Relaxed structures: Bi2O2Te

In Bi2O2Te, a fraction x of the Te atoms was replaced by S. Every composition used one cell of 10 atoms with 2 of these sites, and the atoms and the lattice relaxed.

Bi2O2Te (started in I4/mmm), relaxed in OFR2 (VASP):
{"group": "Fmmm", "cell": {"a": 5.611, "b": 5.613, "c": 12.639}, "sites": [["Bi", "8i", 0, 0, 0.3476], ["O", "8f", 0.25, 0.25, 0.25], ["Te", "4a", 0, 0, 0]]}

Bi4O4TeS (Cmmm), relaxed in LDA (VASP):
{"group": "Cmmm", "cell": {"a": 5.485, "b": 12.2, "c": 5.486}, "sites": [["Bi", "4i", 0, 0.3525, 0], ["Bi", "4j", 0, 0.1473, 0.5], ["O", "8m", 0.25, 0.25, 0.2492], ["S", "2a", 0, 0, 0], ["Te", "2c", 0, 0.5, 0.5]]}

Bi4O4TeS (Cmmm), relaxed in LAK (VASP):
{"group": "Cmmm", "cell": {"a": 5.615, "b": 12.742, "c": 5.617}, "sites": [["Bi", "4i", 0, 0.3481, 0], ["Bi", "4j", 0, 0.1515, 0.5], ["O", "8m", 0.25, 0.25, 0.2492], ["S", "2a", 0, 0, 0], ["Te", "2c", 0, 0.5, 0.5]]}

Bi4O4TeS (Cmmm), relaxed in OFR2 (VASP):
{"group": "Cmmm", "cell": {"a": 5.519, "b": 12.329, "c": 5.52}, "sites": [["Bi", "4i", 0, 0.3518, 0], ["Bi", "4j", 0, 0.148, 0.5], ["O", "8m", 0.25, 0.25, 0.2491], ["S", "2a", 0, 0, 0], ["Te", "2c", 0, 0.5, 0.5]]}

Bi2O2S (Fmmm), relaxed in HSE06 (our DFT code):
{"group": "Fmmm", "cell": {"a": 5.404, "b": 5.405, "c": 11.981}, "sites": [["Bi", "8i", 0, 0, 0.356], ["O", "8f", 0.25, 0.25, 0.25], ["S", "4a", 0, 0, 0]]}

Bi2O2S (Fmmm), relaxed in r2SCAN (our DFT code):
{"group": "Fmmm", "cell": {"a": 5.429, "b": 5.43, "c": 12.028}, "sites": [["Bi", "8i", 0, 0, 0.356], ["O", "8f", 0.25, 0.25, 0.25], ["S", "4a", 0, 0, 0]]}

Bi2O2S (Fmmm), relaxed in LDA (VASP):
{"group": "Fmmm", "cell": {"a": 5.366, "b": 5.369, "c": 11.819}, "sites": [["Bi", "8i", 0, 0, 0.3584], ["O", "8f", 0.25, 0.25, 0.25], ["S", "4a", 0, 0, 0]]}

Bi2O2S (started in Fmmm), relaxed in LAK (VASP):
{"group": "I4/mmm", "cell": {"a": 3.887, "c": 12.282}, "sites": [["Bi", "4e", 0, 0, 0.354], ["O", "4d", 0, 0.5, 0.25], ["S", "2a", 0, 0, 0]]}

Bi2O2S (Fmmm), relaxed in OFR2 (VASP):
{"group": "Fmmm", "cell": {"a": 5.403, "b": 5.405, "c": 11.933}, "sites": [["Bi", "8i", 0, 0, 0.3576], ["O", "8f", 0.25, 0.25, 0.25], ["S", "4a", 0, 0, 0]]}
